Relaxed structures: Sr2Pt3GaSi4

In Sr2Pt3GaSi4, one Si atom in 12 (site 1 of 3) was replaced by Al or Ge. All runs used one cell of 30 atoms, in which the atoms and the lattice relaxed.

Sr2Pt3GaSi4 (C222), relaxed in r2SCAN (VASP):
{"group": "C222", "cell": {"a": 6.032, "b": 6.052, "c": 10.145}, "sites": [["Ga", "2b", 0, 0.5, 0], ["Pt", "2a", 0, 0, 0], ["Pt", "4k", 0.25, 0.25, 0.3816], ["Si", "2c", 0, 0.5, 0.5], ["Si", "2d", 0, 0, 0.5], ["Si", "4k", 0.25, 0.25, 0.1387], ["Sr", "4k", 0.25, 0.25, 0.7471]]}

Sr2Pt3GaSi4 (C222), relaxed in PBEsol (VASP):
{"group": "C222", "cell": {"a": 5.995, "b": 6.015, "c": 10.089}, "sites": [["Ga", "2b", 0, 0.5, 0], ["Pt", "2a", 0, 0, 0], ["Pt", "4k", 0.25, 0.25, 0.381], ["Si", "2c", 0, 0.5, 0.5], ["Si", "2d", 0, 0, 0.5], ["Si", "4k", 0.25, 0.25, 0.1394], ["Sr", "4k", 0.25, 0.25, 0.7472]]}

Al substituting for Si (site 1 of 3) in Sr2Pt3GaSi4 (C222), 1 in 12, relaxed in r2SCAN (VASP):
{"group": "C222", "cell": {"a": 6.033, "b": 18.186, "c": 10.176}, "sites": [["Al", "2c", 0, 0.5, 0.5], ["Ga", "2b", 0, 0.5, 0], ["Ga", "4g", 0, 0.1676, 0], ["Pt", "2a", 0, 0, 0], ["Pt", "4g", 0, 0.3325, 0], ["Pt", "4k", 0.25, 0.25, 0.6174], ["Pt", "8l", 0.2443, 0.0847, 0.3771], ["Si", "2d", 0, 0, 0.5], ["Si", "4h", 0, 0.1677, 0.5], ["Si", "4h", 0, 0.3359, 0.5], ["Si", "4k", 0.25, 0.25, 0.8602], ["Si", "8l", 0.2493, 0.4166, 0.1371], ["Sr", "4k", 0.25, 0.25, 0.2529], ["Sr", "8l", 0.2492, 0.0837, 0.7497]]}

Al substituting for Si (site 1 of 3) in Sr2Pt3GaSi4 (C222), 1 in 12, relaxed in PBEsol (VASP):
{"group": "C222", "cell": {"a": 5.996, "b": 18.076, "c": 10.119}, "sites": [["Al", "2c", 0, 0.5, 0.5], ["Ga", "2b", 0, 0.5, 0], ["Ga", "4g", 0, 0.168, 0], ["Pt", "2a", 0, 0, 0], ["Pt", "4g", 0, 0.3324, 0], ["Pt", "4k", 0.25, 0.25, 0.6181], ["Pt", "8l", 0.2437, 0.0848, 0.3766], ["Si", "2d", 0, 0, 0.5], ["Si", "4h", 0, 0.1678, 0.5], ["Si", "4h", 0, 0.3357, 0.5], ["Si", "4k", 0.25, 0.25, 0.8591], ["Si", "8l", 0.2495, 0.4164, 0.1374], ["Sr", "4k", 0.25, 0.25, 0.2528], ["Sr", "8l", 0.2495, 0.0836, 0.7499]]}

Ge substituting for Si (site 1 of 3) in Sr2Pt3GaSi4 (C222), 1 in 12, relaxed in r2SCAN (VASP):
{"group": "C222", "cell": {"a": 6.05, "b": 18.218, "c": 10.144}, "sites": [["Ga", "2b", 0, 0.5, 0], ["Ga", "4g", 0, 0.1665, 0], ["Ge", "2c", 0, 0.5, 0.5], ["Pt", "2a", 0, 0, 0], ["Pt", "4g", 0, 0.3339, 0], ["Pt", "4k", 0.25, 0.25, 0.62], ["Pt", "8l", 0.2436, 0.0859, 0.3806], ["Si", "2d", 0, 0, 0.5], ["Si", "4h", 0, 0.1686, 0.5], ["Si", "4h", 0, 0.3321, 0.5], ["Si", "4k", 0.25, 0.25, 0.8623], ["Si", "8l", 0.2483, 0.0835, 0.1384], ["Sr", "4k", 0.25, 0.25, 0.251], ["Sr", "8l", 0.2483, 0.4168, 0.7468]]}

Ge substituting for Si (site 1 of 3) in Sr2Pt3GaSi4 (C222), 1 in 12, relaxed in PBEsol (VASP):
{"group": "C222", "cell": {"a": 6.012, "b": 18.102, "c": 10.089}, "sites": [["Ga", "2b", 0, 0.5, 0], ["Ga", "4g", 0, 0.1664, 0], ["Ge", "2c", 0, 0.5, 0.5], ["Pt", "2a", 0, 0, 0], ["Pt", "4g", 0, 0.3338, 0], ["Pt", "4k", 0.25, 0.25, 0.6205], ["Pt", "8l", 0.2437, 0.0859, 0.3799], ["Si", "2d", 0, 0, 0.5], ["Si", "4h", 0, 0.1685, 0.5], ["Si", "4h", 0, 0.3323, 0.5], ["Si", "4k", 0.25, 0.25, 0.8617], ["Si", "8l", 0.2484, 0.0835, 0.139], ["Sr", "4k", 0.25, 0.25, 0.251], ["Sr", "8l", 0.2484, 0.4168, 0.747]]}
